Trigonal AgGaSn2O6 from first principles

AgGaSn2O6 was derived from CuGaSn2O6 (R3; itself made from CdSnO3 by substitution) by replacing Cu by Ag.

How was it computed?
The geometry is from PBEsol (VASP, 520 eV cutoff) under symmetry constraints. Values from the machine-learned potential SevenNet-0 follow a separate relaxation.

Computing times, on virtual CPUs of a shared server
Method | k-points | One run
PBEsol (VASP) | 7×7×7 | 2.4 min on 4 CPUs
SevenNet-0 | n/a | under 1 s on 1 CPU
One run is the wall time to compute the 10-atom cell from scratch, at fixed geometry with those k-points, plus any analysis of its bands, orbitals and charges, which differs between methods.

The density of states is a broadened average over interpolated bands, and can be 20% or more from the value at the Fermi level itself. The orbitals' densities at the program's own Fermi level add up to more than the PBEsol density of states. Two such values in three are over 10% too low, and some by half.

Where are the atoms?
The crystal is trigonal (R3). Its primitive cell in POSCAR format:
AgGaSn2O6
1.0
2.7092 1.5642 4.6564
-2.7092 1.5642 4.6564
0 -3.1283 4.6564
O Ag Ga Sn
6 1 1 2
Direct
0.4426 0.9905 0.8055
0.2638 0.5548 0.9063
0.9063 0.2638 0.5548
0.9905 0.8055 0.4426
0.8055 0.4426 0.9905
0.5548 0.9063 0.2638
0.3895 0.3895 0.3895
0.6426 0.6426 0.6426
0.1524 0.1524 0.1524
0.852 0.852 0.852

What is known of its stability?
At 0 K, SevenNet-0 finds no imaginary vibration in a supercell of 80 atoms.

What does the calculation predict?
Method | Formation energy (eV/atom) | Volume per atom (Å³) | Bulk modulus (GPa) | Density of states at E_F (states/eV per atom)
PBEsol | −1.439 | 11.84 | n/a | 0.05
SevenNet-0 | −1.371 | 12.32 | 139 | n/a

It has no band gap in PBEsol, and the states at the Fermi level are mainly Ag d and O p.